Relaxed structures: TaWSe2Te2

In TaWSe2Te2, every W atom was replaced by Nb or Mo. Each began in the structure of TaWSe2Te2, and the atoms and the lattice relaxed within its symmetry.

TaWSe2Te2 (P3m1), relaxed in optB88-vdW (CP2K):
{"group": "P3m1", "cell": {"a": 3.535, "c": 13.788}, "sites": [["Se", "1a", 0, 0, 0.3829], ["Se", "1b", "1/3", "2/3", 0.6143], ["Ta", "1a", 0, 0, 0.7317], ["Te", "1a", 0, 0, 0.1321], ["Te", "1b", "1/3", "2/3", 0.872], ["W", "1b", "1/3", "2/3", 0.267]]}

TaNbSe2Te2 (P3m1), relaxed in r2SCAN+D3(BJ) (VASP):
{"group": "P3m1", "cell": {"a": 3.571, "c": 13.439}, "sites": [["Nb", "1b", "1/3", "2/3", 0.27], ["Se", "1a", 0, 0, 0.3866], ["Se", "1b", "1/3", "2/3", 0.6135], ["Ta", "1a", 0, 0, 0.7304], ["Te", "1a", 0, 0, 0.1285], ["Te", "1b", "1/3", "2/3", 0.8711]]}

TaNbSe2Te2 (P3m1), relaxed in optB88-vdW (CP2K):
{"group": "P3m1", "cell": {"a": 3.614, "c": 13.682}, "sites": [["Nb", "1b", "1/3", "2/3", 0.2708], ["Se", "1a", 0, 0, 0.3869], ["Se", "1b", "1/3", "2/3", 0.6138], ["Ta", "1a", 0, 0, 0.7296], ["Te", "1a", 0, 0, 0.1293], ["Te", "1b", "1/3", "2/3", 0.8696]]}

TaMoSe2Te2 (P3m1), relaxed in r2SCAN+D3(BJ) (VASP):
{"group": "P3m1", "cell": {"a": 3.493, "c": 13.524}, "sites": [["Mo", "1b", "1/3", "2/3", 0.2663], ["Se", "1a", 0, 0, 0.3828], ["Se", "1b", "1/3", "2/3", 0.6136], ["Ta", "1a", 0, 0, 0.7323], ["Te", "1a", 0, 0, 0.1312], ["Te", "1b", "1/3", "2/3", 0.8738]]}

TaMoSe2Te2 (P3m1), relaxed in optB88-vdW (CP2K):
{"group": "P3m1", "cell": {"a": 3.541, "c": 13.768}, "sites": [["Mo", "1b", "1/3", "2/3", 0.2673], ["Se", "1a", 0, 0, 0.3832], ["Se", "1b", "1/3", "2/3", 0.614], ["Ta", "1a", 0, 0, 0.7314], ["Te", "1a", 0, 0, 0.1322], ["Te", "1b", "1/3", "2/3", 0.8719]]}
